Crystal record: Ir4Zn5 (I4/mmm)

The starting structure is a calculated one from the Alexandria database (agm003267091).

How was it computed?
Our DFT code relaxed the cell in r2SCAN, with our DFT code's soft PAW datasets, plane waves to 500 eV, Gaussian smearing of 0.1 eV. That geometry also served for the hybrid HSE06 (our DFT code). A copy was also relaxed with PBEsol (our DFT code).

Computing times, on virtual CPUs of a shared AMD EPYC server
Method | k-points | One run
r2SCAN (our DFT code) | 9×9×9 | 77 s on 1 CPU
r2SCAN (VASP) | 9×9×9 | not given
PBEsol (our DFT code) | 9×9×9 | 49 s on 1 CPU
r2SCAN+SOC (our DFT code) | 9×9×9 | 77 s on 2 CPUs
HSE06 (our DFT code) | 9×9×9 | 36 s on 16 CPUs
HSEsol (our DFT code) | 9×9×9 | 39 s on 16 CPUs
One run is the wall time to compute the 9-atom cell from scratch, at fixed geometry with those k-points, plus any analysis of its bands, orbitals and charges, which differs between methods.

HSE06 tends to make a metal's bands too wide and its moments too large, so a GGA is often nearer to measurement. The density of states is a broadened average over interpolated bands, and can be 20% or more from the value at the Fermi level itself.

What does the calculation predict?
Property | Method and value
Formation energy (eV/atom) | r2SCAN gives −0.155, PBEsol gives −0.112
Volume per atom (Å³) | r2SCAN gives 13.76, PBEsol gives 13.59
Bulk modulus (GPa) | PBEsol gives 205
Density of states at E_F (states/eV per atom) | r2SCAN gives 0.56, HSE06 gives 0.41, PBEsol gives 0.61

It has no band gap in r2SCAN, and the states at the Fermi level are mainly Ir d. It has none in HSE06 or HSEsol either.

What is known of its stability?
At 0 K, PBEsol finds no imaginary vibration at the zone centre.

Where are the atoms?
The crystal is tetragonal (I4/mmm). Its primitive cell in JSON:
{"lattice_angstrom": [[-3.988, 3.988, 1.9462], [3.988, -3.988, 1.9462], [3.988, 3.988, -1.9462]], "species": ["Zn", "Zn", "Zn", "Zn", "Zn", "Ir", "Ir", "Ir", "Ir"], "fractional": [[0.0, 0.0, 0.0], [0.3307, 0.3307, 0.6613], [0.6693, 0.6693, 0.3387], [0.3307, 0.6693, 0.0], [0.6693, 0.3307, 0.0], [0.0, 0.3306, 0.3306], [0.0, 0.6694, 0.6694], [0.3306, 0.0, 0.3306], [0.6694, 0.0, 0.6694]]}